Relaxed structures: Ag3Au

The outermost plane of Au on both faces of a (111) film of Ag3Au was replaced by Al, Sn or Sb. The film has 16 atoms in its cell. They relaxed, at the in-plane lattice that an earlier step gave it.

A (111) film of Ag3Au, about 9 Å thick, relaxed in PBEsol (VASP):
16
Lattice="5.7369 0 0 -2.8685 4.9683 0 0 0 20.0232" pbc="T T F"
Ag 0 1.652 6.514
Au 2.868 1.656 6.546
Ag -1.437 4.142 6.514
Ag 1.437 4.142 6.514
Ag 1.43 0.825 8.853
Ag 4.307 0.825 8.853
Au 0 3.312 8.856
Ag 2.868 3.317 8.853
Au 0 0 11.167
Ag -1.43 2.487 11.17
Ag 1.43 2.487 11.17
Ag 0 4.963 11.17
Ag 0 1.66 13.51
Au 2.868 1.656 13.477
Ag -1.431 4.138 13.51
Ag 1.431 4.138 13.51

A (111) film of Ag3Au, about 9 Å thick, with Al for the outermost Au, relaxed in PBEsol (VASP):
16
Lattice="5.7369 0 0 -2.8685 4.9683 0 0 0 19.9955" pbc="T T F"
Ag 0 1.656 6.475
Ag -1.435 4.141 6.475
Ag 1.435 4.141 6.475
Al 2.868 1.656 6.575
Ag 1.439 0.831 8.818
Ag 4.298 0.831 8.818
Au 0 3.312 8.845
Ag 2.868 3.307 8.818
Au 0 0 11.15
Ag 2.868 0.006 11.177
Ag 1.439 2.481 11.177
Ag 4.298 2.481 11.177
Al 2.868 1.656 13.42
Ag 0 1.657 13.52
Ag -1.434 4.14 13.52
Ag 1.434 4.14 13.52

A (111) film of Ag3Au, about 9 Å thick, with Sn for the outermost Au, relaxed in PBEsol (VASP):
16
Lattice="5.7369 0 0 -2.8685 4.9683 0 0 0 19.9955" pbc="T T F"
Sn 2.868 1.656 6.239
Ag 0 1.653 6.467
Ag -1.437 4.142 6.467
Ag 1.437 4.142 6.467
Ag 1.443 0.833 8.82
Ag 4.294 0.833 8.82
Au 0 3.312 8.845
Ag 2.868 3.302 8.82
Au 0 0 11.15
Ag 2.868 0.01 11.175
Ag 1.443 2.479 11.175
Ag 4.294 2.479 11.175
Ag 0 1.66 13.528
Ag -1.431 4.139 13.528
Ag 1.431 4.139 13.528
Sn 2.868 1.656 13.756

A (111) film of Ag3Au, about 9 Å thick, with Sb for the outermost Au, relaxed in PBEsol (VASP):
16
Lattice="5.7369 0 0 -2.8685 4.9683 0 0 0 19.9955" pbc="T T F"
Sb 2.868 1.656 6.172
Ag 0 1.659 6.483
Ag -1.432 4.139 6.483
Ag 1.432 4.139 6.483
Ag 1.449 0.837 8.806
Ag 4.288 0.837 8.806
Ag 2.868 3.295 8.806
Au 0 3.312 8.871
Au 0 0 11.124
Ag 2.868 0.017 11.189
Ag 1.449 2.476 11.189
Ag 4.288 2.476 11.189
Ag 0 1.653 13.512
Ag -1.437 4.142 13.512
Ag 1.437 4.142 13.512
Sb 2.868 1.656 13.824
